Relaxed structures: NaCrSe2

Films of NaCrSe2 with (11-20) faces were cut to different thicknesses. Each has the bulk's composition, and bare surfaces. Indices refer to the conventional cell of the ordered crystal (R3m). The in-plane lattice was held at the bulk's, and all atoms relaxed.

NaCrSe2 (R3m), spin-polarized, relaxed in PBEsol:
{"group": "R3m", "cell": {"a": 3.703, "c": 20.588}, "sites": [["Cr", "3a", 0, 0, 0.1676], ["Na", "3a", 0, 0, 0], ["Se", "3a", 0, 0, 0.5661], ["Se", "3a", 0, 0, 0.7687]]}

The (11-20) surface of NaCrSe2 (R3m), 3.7 Å film, spin-polarized, relaxed in r2SCAN:
8
Lattice="7.2407 -0.0083 0 -1.93 6.1929 0 0 0 14.8519" pbc="T T F"
Se 1.945 0.414 6.392
Na 6.473 2.366 6.449
Se 3.846 4.179 6.396
Cr 1.927 5.392 7.293
Cr 2.892 2.295 7.559
Na 5.508 5.462 8.403
Se 4.811 1.082 8.456
Se 0.98 3.51 8.46

The (11-20) surface of NaCrSe2 (R3m), 3.7 Å film, spin-polarized, relaxed in PBEsol:
8
Lattice="7.1882 0.0008 0 -1.9083 6.1234 0 0 0 14.8519" pbc="T T F"
Se 2.022 0.288 6.339
Se 3.79 4.137 6.358
Na 6.353 2.539 6.498
Cr 1.94 5.269 7.391
Cr 2.894 2.208 7.461
Na 5.399 5.601 8.354
Se 4.744 1.076 8.494
Se 1.068 3.349 8.512

The (11-20) surface of NaCrSe2 (R3m), 5.6 Å film, spin-polarized, relaxed in r2SCAN:
12
Lattice="7.2407 -0.0083 0 -1.93 6.1929 0 0 0 16.7038" pbc="T T F"
Na -0.97 3.357 6.296
Se 3.559 4.314 6.449
Se 0.44 5.883 6.425
Cr 2.935 2.007 6.848
Se 4.78 1.339 8.352
Se 1.101 2.737 8.352
Cr 1.995 5.126 8.352
Na -1.847 6.039 8.352
Cr 2.935 2.007 9.856
Se 3.559 4.314 10.254
Se 0.44 5.883 10.279
Na -0.97 3.357 10.408

The (11-20) surface of NaCrSe2 (R3m), 5.6 Å film, spin-polarized, relaxed in PBEsol:
12
Lattice="7.1882 0.0008 0 -1.9083 6.1234 0 0 0 16.7038" pbc="T T F"
Na -0.966 3.312 6.269
Se 0.477 5.831 6.426
Se 3.502 4.261 6.457
Cr 2.914 1.99 6.885
Se 4.747 1.337 8.352
Se 1.097 2.73 8.352
Cr 1.987 5.09 8.352
Na -1.799 5.938 8.352
Cr 2.914 1.99 9.819
Se 3.502 4.261 10.247
Se 0.477 5.831 10.278
Na -0.966 3.312 10.435

The (11-20) surface of NaCrSe2 (R3m), 7.4 Å film, spin-polarized, relaxed in r2SCAN:
16
Lattice="7.2407 -0.0083 0 -1.93 6.1929 0 0 0 18.5556" pbc="T T F"
Se 3.579 4.298 6.404
Se 0.428 5.904 6.379
Na -0.932 3.357 6.456
Cr 2.942 2.009 6.857
Na 5.295 6.132 8.04
Cr 1.996 5.127 8.241
Se 4.67 1.378 8.412
Se 1.236 2.696 8.42
Se 3.705 4.475 10.143
Se 0.271 5.793 10.136
Cr 2.961 2.03 10.315
Na 6.26 3.036 10.516
Cr 1.977 5.105 11.699
Na 0.033 0.26 12.1
Se 4.544 1.202 12.151
Se 1.393 2.808 12.177

The (11-20) surface of NaCrSe2 (R3m), 7.4 Å film, spin-polarized, relaxed in PBEsol:
16
Lattice="7.1882 0.0008 0 -1.9083 6.1234 0 0 0 18.5556" pbc="T T F"
Se 3.523 4.25 6.446
Se 0.474 5.843 6.406
Na -0.927 3.298 6.466
Cr 2.917 1.988 6.905
Na 5.273 6.073 8.04
Cr 1.988 5.082 8.269
Se 4.632 1.369 8.439
Se 1.233 2.685 8.448
Se 3.678 4.431 10.117
Se 0.279 5.747 10.108
Cr 2.943 2.02 10.287
Na 6.227 3.012 10.515
Cr 1.963 5.05 11.65
Na 0.027 0.236 12.09
Se 4.477 1.189 12.109
Se 1.429 2.782 12.149

The (11-20) surface of NaCrSe2 (R3m), 9.3 Å film, spin-polarized, relaxed in r2SCAN:
20
Lattice="7.2407 -0.0083 0 -1.93 6.1929 0 0 0 20.4075" pbc="T T F"
Na -0.912 3.387 6.301
Se 3.605 4.307 6.414
Se 0.426 5.909 6.372
Cr 2.949 2.014 6.825
Na 5.335 6.082 8.138
Cr 1.989 5.128 8.283
Se 4.66 1.374 8.396
Se 1.228 2.694 8.377
Cr 2.94 2.031 10.204
Na 6.2 3.157 10.204
Se 3.607 4.506 10.204
Se 0.351 5.762 10.204
Se 4.66 1.374 12.011
Se 1.228 2.694 12.03
Cr 1.989 5.128 12.125
Na 5.335 6.082 12.27
Cr 2.949 2.014 13.582
Se 3.605 4.307 13.993
Se 0.426 5.909 14.036
Na -0.912 3.387 14.107

The (11-20) surface of NaCrSe2 (R3m), 9.3 Å film, spin-polarized, relaxed in PBEsol:
20
Lattice="7.1882 0.0008 0 -1.9083 6.1234 0 0 0 20.4075" pbc="T T F"
Na -0.914 3.318 6.339
Se 0.467 5.837 6.407
Se 3.55 4.263 6.468
Cr 2.922 1.987 6.878
Na -1.872 6.025 8.162
Cr 1.983 5.084 8.308
Se 4.622 1.363 8.429
Se 1.232 2.686 8.417
Cr 2.925 2.022 10.204
Na 6.149 3.144 10.204
Se 3.566 4.472 10.204
Se 0.382 5.71 10.204
Se 4.622 1.363 11.978
Se 1.232 2.686 11.99
Cr 1.983 5.084 12.099
Na -1.872 6.025 12.245
Cr 2.922 1.987 13.529
Se 3.55 4.263 13.939
Se 0.467 5.837 14.001
Na -0.914 3.318 14.069
